Relaxed structures: GdNbO4

In GdNbO4, one Nb atom in 4 was replaced by V or Hf. All runs used one cell of 24 atoms, in which the atoms and the lattice relaxed.

GdNbO4 (C2/c), spin-polarized, relaxed in HSE06:
{"group": "C2/c", "cell": {"a": 7.111, "b": 11.125, "c": 5.104, "beta": 131.2}, "sites": [["Gd", "4e", 0, 0.1292, 0.25], ["Nb", "4e", 0, 0.3951, 0.75], ["O", "8f", 0.1543, 0.2927, 0.6593], ["O", "8f", 0.243, 0.4674, 0.1979]]}

V substituting for Nb in GdNbO4 (C2/c), 1 in 4, spin-polarized, relaxed in PBEsol:
24
Lattice="-0.099 -5.5455 -3.6825 -0.099 5.5455 -3.6825 7.3015 0 -0.1414" pbc="T T T"
O 4.743 -0.439 -6.79
Gd 6.216 1.362 -6.568
O 0.387 -0.439 -6.204
O 2.303 -2.294 -5.02
O 2.849 0.475 -5.047
O 5.986 3.139 -5.035
Gd 4.412 -1.391 -4.701
Nb 0.753 -1.354 -4.629
Gd 0.816 4.154 -4.611
O 6.544 -2.407 -4.419
O 6.023 0.351 -4.442
O 2.926 3.252 -4.292
O 4.084 -3.213 -3.104
O 1.127 -0.386 -3.056
O 0.541 2.357 -3.069
Nb 6.315 1.344 -2.886
V 2.664 -4.156 -2.815
Gd 2.664 1.418 -2.815
O 4.201 -0.386 -2.574
O 4.787 2.357 -2.561
O 1.244 -3.213 -2.525
O 6.606 0.351 -1.329
Nb 4.574 -1.354 -1.001
O 2.478 0.475 -0.582

V substituting for Nb in GdNbO4 (C2/c), 1 in 4, spin-polarized, relaxed in r2SCAN:
24
Lattice="-0.0966 -5.596 -3.6987 -0.0966 5.596 -3.6987 7.351 0 -0.148" pbc="T T T"
O 4.788 -0.454 -6.839
Gd 6.263 1.374 -6.602
O 0.387 -0.454 -6.218
O 2.881 0.488 -5.083
O 6.023 3.181 -5.071
O 2.319 -2.309 -5.049
Gd 4.447 -1.403 -4.727
Nb 0.768 -1.374 -4.649
Gd 0.825 4.193 -4.631
O 6.049 0.373 -4.456
O 6.6 -2.415 -4.435
O 2.953 3.287 -4.309
O 4.105 -3.254 -3.127
O 1.147 -0.403 -3.081
O 0.541 2.368 -3.091
Nb 6.36 1.364 -2.903
V 2.684 -4.192 -2.829
Gd 2.684 1.429 -2.829
O 4.221 -0.403 -2.578
O 4.827 2.368 -2.568
O 1.263 -3.254 -2.532
O 6.67 0.373 -1.351
Nb 4.601 -1.374 -1.01
O 2.487 0.488 -0.575

V substituting for Nb in GdNbO4 (C2/c), 1 in 4, spin-polarized, relaxed in HSE06:
24
Lattice="-0.0942 -5.6093 -3.6923 -0.0942 5.6093 -3.6923 7.3506 0 -0.1527" pbc="T T T"
O 4.804 -0.467 -6.844
Gd 6.267 1.375 -6.595
O 0.379 -0.467 -6.193
O 2.895 0.501 -5.091
O 6.017 3.198 -5.075
O 2.315 -2.305 -5.05
Gd 4.451 -1.406 -4.725
Nb 0.772 -1.384 -4.64
Gd 0.827 4.204 -4.62
O 6.611 -2.411 -4.423
O 6.037 0.387 -4.442
O 2.963 3.305 -4.296
O 4.096 -3.27 -3.131
O 1.159 -0.414 -3.088
O 0.536 2.363 -3.096
Nb 6.361 1.371 -2.903
V 2.686 -4.197 -2.826
Gd 2.686 1.434 -2.826
O 4.213 -0.414 -2.565
O 4.836 2.363 -2.557
O 1.276 -3.27 -2.522
O 6.686 0.387 -1.364
Nb 4.6 -1.384 -1.013
O 2.477 0.501 -0.562

Hf substituting for Nb in GdNbO4 (C2/c), 1 in 4, spin-polarized, relaxed in PBEsol:
24
Lattice="-0.1773 -5.4907 -3.8561 -0.1773 5.4907 -3.8561 7.0715 0 0.0136" pbc="T T T"
O 4.176 -0.331 -6.92
Hf 2.342 1.105 -6.743
O 0.507 -0.331 -6.566
O 2.063 -2.354 -5.135
O 5.583 3.206 -5.122
O 2.508 0.265 -4.906
Gd 4.206 -1.43 -4.801
Nb 0.699 -1.128 -4.818
Gd 0.655 4.061 -4.829
O 5.867 0.362 -4.645
O 6.349 -2.284 -4.495
O 2.797 3.137 -4.495
O 4.002 -3.115 -3.246
O 0.389 2.304 -3.238
O 0.792 -0.332 -3.053
Gd 6.055 -4.014 -2.88
Nb 6.055 1.133 -2.88
Gd 2.519 1.387 -2.887
O 4.246 -0.332 -2.721
O 1.036 -3.115 -2.528
O 4.648 2.304 -2.536
O 6.242 0.362 -1.116
Nb 4.338 -1.128 -0.956
O 2.53 0.265 -0.868

Hf substituting for Nb in GdNbO4 (C2/c), 1 in 4, spin-polarized, relaxed in r2SCAN:
24
Lattice="-0.1743 -5.5364 -3.863 -0.1743 5.5364 -3.863 7.1511 0 0.0046" pbc="T T T"
O 4.239 -0.334 -6.96
Hf 2.377 1.111 -6.758
O 0.515 -0.334 -6.557
O 2.093 -2.371 -5.133
O 5.649 3.248 -5.141
O 2.557 0.271 -4.934
Gd 4.263 -1.425 -4.82
Nb 0.719 -1.157 -4.824
Gd 0.665 4.112 -4.834
O 5.913 0.386 -4.645
O 6.43 -2.288 -4.509
O 2.834 3.165 -4.521
O 4.045 -3.151 -3.25
O 0.397 2.315 -3.246
O 0.822 -0.352 -3.076
Gd 6.126 -4.059 -2.893
Nb 6.126 1.167 -2.893
Gd 2.551 1.388 -2.896
O 4.28 -0.352 -2.715
O 1.057 -3.151 -2.541
O 4.705 2.315 -2.545
O 6.34 0.386 -1.142
Nb 4.383 -1.157 -0.967
O 2.544 0.271 -0.857

Hf substituting for Nb in GdNbO4 (C2/c), 1 in 4, spin-polarized, relaxed in HSE06:
24
Lattice="-0.1815 -5.5514 -3.8671 -0.1815 5.5514 -3.8671 7.1339 0 0.0186" pbc="T T T"
O 4.201 -0.324 -6.965
Hf 2.358 1.06 -6.76
O 0.514 -0.324 -6.556
O 5.616 3.275 -5.154
O 2.059 -2.362 -5.121
O 2.537 0.266 -4.923
Gd 4.246 -1.417 -4.83
Nb 0.703 -1.146 -4.814
Gd 0.651 4.134 -4.824
O 5.896 0.396 -4.642
O 6.414 -2.276 -4.481
O 2.837 3.189 -4.532
O 4.005 -3.167 -3.253
O 0.378 2.302 -3.256
O 0.804 -0.364 -3.071
Gd 6.106 -4.076 -2.884
Nb 6.106 1.156 -2.884
Gd 2.539 1.393 -2.893
O 4.274 -0.364 -2.716
O 1.073 -3.167 -2.533
O 4.7 2.302 -2.531
O 6.316 0.396 -1.126
Nb 4.375 -1.146 -0.973
O 2.541 0.266 -0.864
